Computed properties of V2Mn3Al (Cmmm)

The starting structure is a calculated one from the Alexandria database (agm005791972).

We optimised the atoms and lattice with plane-wave r2SCAN in VASP, keeping the symmetry. For comparison we relaxed it with the machine-learned potential PET-OMat-S.

Computing times, on virtual CPUs of a shared Intel Xeon server
Method | k-points | One run
r2SCAN (VASP) | 10×10×13 | not given
r2SCAN (GPAW) | 10×10×13 | 15 min on 8 CPUs
MS-B86bl (VASP) | 10×10×13 | not given
PET-OMat-S | n/a | under 1 s on 1 CPU
PBEsol+DMFT (w2dynamics) | 12×8×8 | not given
One run is the wall time to compute the 6-atom cell from scratch, at fixed geometry with those k-points, plus any analysis of its bands, orbitals and charges, which differs between methods. DMFT's k-points and times are for primitive cells, which can have fewer atoms, and one run covers its bands and all the iterations of its loop.

r2SCAN tends to overstate a metal's moments. The formation energy's elemental references include antiferromagnetic fcc Mn. The spins were started parallel, and another order may lie lower.

The crystal is orthorhombic (Cmmm). Its primitive cell in JSON:
{"lattice_angstrom": [[2.1231, -6.3678, 0.0], [2.1231, 6.3678, 0.0], [0.0, 0.0, 3.0442]], "species": ["Al", "V", "V", "Mn", "Mn", "Mn"], "fractional": [[0.0, 0.0, 0.0], [0.6626, 0.3374, 0.0], [0.3374, 0.6626, 0.0], [0.5, 0.5, 0.5], [0.8304, 0.1696, 0.5], [0.1696, 0.8304, 0.5]]}

Property | Method and value
Formation energy (eV/atom) | PET-OMat-S gives −0.319
Volume per atom (Å³) | PET-OMat-S gives 12.25
Bulk modulus (GPa) | PET-OMat-S gives 139

RPA@PBEsol in the program VASP has no result, as its orbitals don't keep the cell's spin state. Dynamical mean-field theory (PBEsol+DMFT in w2dynamics; U = 6 eV and J = 0.76 eV on Mn d; U = 4.9 eV and J = 0.64 eV on V d) describes the paramagnet at 600 K. Such results depend on U and J. The paramagnet is a metal whose quasiparticles are damped, so its mass enhancement is rough. It has a mass enhancement of 2.2 and unscreened d moments of up to 1.1 μB.

At 0 K, PET-OMat-S finds no imaginary vibration in a supercell of 12 atoms.